Relaxed structures: WN

Films of WN with (110) faces were cut to different thicknesses. Each has the bulk's composition, and bare surfaces. The in-plane lattice was held at the bulk's, and all atoms relaxed.

WN (Pm-3m), relaxed in r2SCAN+SOC:
{"group": "Pm-3m", "cell": {"a": 4.099}, "sites": [["N", "3d", 0, 0, 0.5], ["W", "3c", 0, 0.5, 0.5]]}

The (110) surface of WN (Pm-3m), 3.9 Å film, relaxed in r2SCAN:
8
Lattice="4.1006 0 0 0 5.7991 0 0 0 15.8903" pbc="T T F"
W 0 0 6.708
N 2.05 2.9 6.652
N 0 1.45 7.945
W 2.05 1.45 7.945
N 0 4.349 7.945
W 2.05 4.349 7.945
N 2.05 0 9.238
W 0 2.9 9.182

The (110) surface of WN (Pm-3m), 3.9 Å film, relaxed in PBEsol:
8
Lattice="4.0878 0 0 0 5.781 0 0 0 15.8903" pbc="T T F"
N 2.044 2.891 6.644
W 0 0 6.708
N 0 1.445 7.945
W 2.044 1.445 7.945
N 0 4.336 7.945
W 2.044 4.336 7.945
N 2.044 0 9.246
W 0 2.891 9.182

The (110) surface of WN (Pm-3m), 3.9 Å film, relaxed in r2SCAN+SOC:
8
Lattice="4.0992 0 0 0 5.7972 0 0 0 15.8903" pbc="T T F"
W 0 0 6.709
N 2.05 2.899 6.657
N 0 1.449 7.945
W 2.05 1.449 7.945
N 0 4.348 7.945
W 2.05 4.348 7.945
N 2.05 0 9.234
W 0 2.899 9.181

The (110) surface of WN (Pm-3m), 6.7 Å film, relaxed in r2SCAN:
14
Lattice="4.1006 0 0 0 5.7991 0 0 0 18.7807" pbc="T T F"
W 0 0 6.739
N 2.05 2.9 6.663
N 0 1.456 7.942
W 2.05 1.452 7.871
N 0 4.343 7.942
W 2.05 4.347 7.871
N 2.05 0 9.39
W 0 2.9 9.39
N 0 1.456 10.838
N 0 4.343 10.838
W 2.05 1.452 10.91
W 2.05 4.347 10.91
W 0 0 12.042
N 2.05 2.9 12.118

The (110) surface of WN (Pm-3m), 6.7 Å film, relaxed in PBEsol:
14
Lattice="4.0878 0 0 0 5.781 0 0 0 18.7807" pbc="T T F"
W 0 0 6.742
N 2.044 2.891 6.664
W 2.044 1.445 7.879
N 0 1.453 7.945
N 0 4.328 7.945
W 2.044 4.336 7.879
N 2.044 0 9.39
W 0 2.891 9.39
N 0 1.453 10.836
N 0 4.328 10.836
W 2.044 1.445 10.902
W 2.044 4.336 10.902
W 0 0 12.039
N 2.044 2.891 12.116

The (110) surface of WN (Pm-3m), 6.7 Å film, relaxed in r2SCAN+SOC:
14
Lattice="4.0992 0 0 0 5.7972 0 0 0 18.7807" pbc="T T F"
W 0 0 6.739
N 2.05 2.899 6.664
N 0 1.458 7.942
W 2.05 1.453 7.873
N 0 4.34 7.942
W 2.05 4.345 7.873
N 2.05 0 9.39
W 0 2.899 9.39
N 0 1.458 10.839
N 0 4.34 10.839
W 2.05 1.453 10.908
W 2.05 4.345 10.908
W 0 0 12.042
N 2.05 2.899 12.116

The (110) surface of WN (Pm-3m), 9.6 Å film, relaxed in r2SCAN:
20
Lattice="4.1006 0 0 0 5.7991 0 0 0 21.671" pbc="T T F"
W 0 0 6.743
N 2.05 2.9 6.679
W 2.05 1.434 7.844
W 2.05 4.365 7.844
N 0 1.471 7.934
N 0 4.328 7.934
N 2.05 0 9.416
W 0 2.9 9.448
N 0 1.45 10.836
W 2.05 1.45 10.836
N 0 4.349 10.836
W 2.05 4.349 10.836
W 0 0 12.223
N 2.05 2.9 12.255
N 0 1.429 13.737
N 0 4.371 13.737
W 2.05 1.465 13.827
W 2.05 4.334 13.827
W 0 2.9 14.928
N 2.05 0 14.992

The (110) surface of WN (Pm-3m), 9.6 Å film, relaxed in PBEsol:
20
Lattice="4.0878 0 0 0 5.781 0 0 0 21.671" pbc="T T F"
W 0 0 6.75
N 2.044 2.891 6.684
W 2.044 1.43 7.861
N 0 1.469 7.94
N 0 4.312 7.94
W 2.044 4.351 7.861
N 2.044 0 9.417
W 0 2.891 9.442
N 0 1.445 10.836
W 2.044 1.445 10.836
N 0 4.336 10.836
W 2.044 4.336 10.836
W 0 0 12.229
N 2.044 2.891 12.254
N 0 1.422 13.731
N 0 4.359 13.731
W 2.044 1.46 13.81
W 2.044 4.321 13.81
W 0 2.891 14.921
N 2.044 0 14.987

The (110) surface of WN (Pm-3m), 9.6 Å film, relaxed in r2SCAN+SOC:
20
Lattice="4.0992 0 0 0 5.7972 0 0 0 21.671" pbc="T T F"
W 0 0 6.743
N 2.05 2.899 6.679
W 2.05 1.436 7.846
W 2.05 4.361 7.846
N 0 1.473 7.934
N 0 4.324 7.934
N 2.05 0 9.417
W 0 2.899 9.446
N 0 1.449 10.836
W 2.05 1.449 10.836
N 0 4.348 10.836
W 2.05 4.348 10.836
W 0 0 12.225
N 2.05 2.899 12.254
N 0 1.425 13.737
N 0 4.372 13.737
W 2.05 1.463 13.825
W 2.05 4.334 13.825
W 0 2.899 14.928
N 2.05 0 14.992

The (110) surface of WN (Pm-3m), 12.5 Å film, relaxed in r2SCAN:
26
Lattice="4.1006 0 0 0 5.7991 0 0 0 24.5614" pbc="T T F"
W 0 0 6.735
N 2.05 2.9 6.674
W 2.05 1.432 7.84
W 2.05 4.367 7.84
N 0 1.47 7.934
N 0 4.329 7.934
N 2.05 0 9.41
W 0 2.9 9.454
N 0 1.442 10.838
W 2.05 1.461 10.806
W 2.05 4.338 10.806
N 0 4.358 10.838
W 0 0 12.281
N 2.05 2.9 12.281
N 0 1.442 13.723
N 0 4.358 13.723
W 2.05 1.461 13.755
W 2.05 4.338 13.755
W 0 2.9 15.108
N 2.05 0 15.152
N 0 1.47 16.627
N 0 4.329 16.627
W 2.05 1.432 16.721
W 2.05 4.367 16.721
W 0 0 17.826
N 2.05 2.9 17.888

The (110) surface of WN (Pm-3m), 12.5 Å film, relaxed in PBEsol:
26
Lattice="4.0878 0 0 0 5.781 0 0 0 24.5614" pbc="T T F"
W 0 0 6.744
N 2.044 2.891 6.683
W 2.044 1.43 7.866
N 0 1.466 7.944
N 0 4.315 7.944
W 2.044 4.351 7.866
N 2.044 0 9.416
W 0 2.891 9.438
N 0 1.44 10.84
W 2.044 1.452 10.822
N 0 4.342 10.84
W 2.044 4.329 10.822
W 0 0 12.281
N 2.044 2.891 12.281
N 0 1.44 13.721
W 2.044 1.452 13.739
N 0 4.342 13.721
W 2.044 4.329 13.739
N 2.044 0 15.145
W 0 2.891 15.123
N 0 1.466 16.617
N 0 4.315 16.617
W 2.044 1.43 16.696
W 2.044 4.351 16.696
W 0 0 17.817
N 2.044 2.891 17.879

The (110) surface of WN (Pm-3m), 12.5 Å film, relaxed in r2SCAN+SOC:
26
Lattice="4.0992 0 0 0 5.7972 0 0 0 24.5614" pbc="T T F"
W 0 0 6.738
N 2.05 2.899 6.678
W 2.05 1.432 7.842
W 2.05 4.365 7.842
N 0 1.475 7.934
N 0 4.323 7.934
N 2.05 0 9.413
W 0 2.899 9.451
N 0 1.44 10.838
W 2.05 1.46 10.806
W 2.05 4.337 10.806
N 0 4.357 10.838
W 0 0 12.281
N 2.05 2.899 12.281
N 0 1.44 13.723
N 0 4.357 13.723
W 2.05 1.46 13.755
W 2.05 4.337 13.755
N 2.05 0 15.149
W 0 2.899 15.11
N 0 1.475 16.627
N 0 4.323 16.627
W 2.05 1.432 16.72
W 2.05 4.365 16.72
W 0 0 17.823
N 2.05 2.899 17.883
